Computed properties of Cu2HgGeTe4 (I-42m)

This crystal was built from Cu2HgGeS4 (I-42m) by replacing S by Te.

We optimised the atoms and lattice with plane-wave r2SCAN in VASP, keeping the symmetry. We then ran the hybrid HSE06 (VASP) on the result. For comparison we relaxed it with PBEsol (GPAW) and the machine-learned potential PET-OMat-S.

Computing times, on virtual CPUs of a shared Intel Xeon server
Method | k-points | One run
r2SCAN (VASP) | 6×6×6 | not given
PBEsol (GPAW) | 6×6×6 | 2.9 min on 2 CPUs
HSE06 (VASP) | 3×3×3 | not given
HSE12 (VASP) | 3×3×3 | not given
PET-OMat-S | n/a | under 1 s on 1 CPU
One run is the wall time to compute the 8-atom cell from scratch, at fixed geometry with those k-points, plus any analysis of its bands, orbitals and charges, which differs between methods.

Spin-orbit coupling is left out of the properties listed below, though the crystal holds Hg and Te. Optical values are for the mean permittivity over polarisations, from direct transitions, broadened by 0.1 eV or more, and lack excitons, local fields and phonons. They have a k-mesh of their own (10×10×10), which can leave them a few per cent off. In tests on known crystals, the index and extinction at 193 nm were typically 0.1 off, and at times 0.6.

Property | Method and value
Band gap (eV) | r2SCAN gives 0.00, HSE06 gives 0.36, PBEsol gives 0.00
Formation energy (eV/atom) | r2SCAN gives −0.153, PBEsol gives −0.100, PET-OMat-S gives −0.125
Volume per atom (Å³) | r2SCAN gives 28.68, PBEsol gives 27.96, PET-OMat-S gives 29.56
Reflectance at 589 nm (%) | r2SCAN gives 32.5, PBEsol gives 34.1
Refractive index at 589 nm | r2SCAN gives 3.08, PBEsol gives 3.30
Extinction coefficient at 193 nm | r2SCAN gives 2.07, PBEsol gives 2.09

It has no band gap in r2SCAN.

The measured lattice constant a is 6.11 Å (quoted by Sarmadian et al., 2016), while r2SCAN gives 6.187 Å.

At 0 K, PET-OMat-S finds no imaginary vibration in a supercell of 64 atoms.

data_Cu2HgGeTe4
_symmetry_space_group_name_H-M 'I-42m'
_symmetry_Int_Tables_number 121
_cell_length_a 6.187
_cell_length_b 6.187
_cell_length_c 11.988
_cell_angle_alpha 90
_cell_angle_beta 90
_cell_angle_gamma 90
loop_
_atom_site_label
_atom_site_fract_x
_atom_site_fract_y
_atom_site_fract_z
Te1 0.2646 0.2646 0.1382
Cu1 0 0.5 0.25
Ge1 0 0 0.5
Hg1 0 0 0

Cu has 4 Te at 2.57 Å; Hg has 4 Te at 2.85 Å; Ge has 4 Te at 2.64 Å.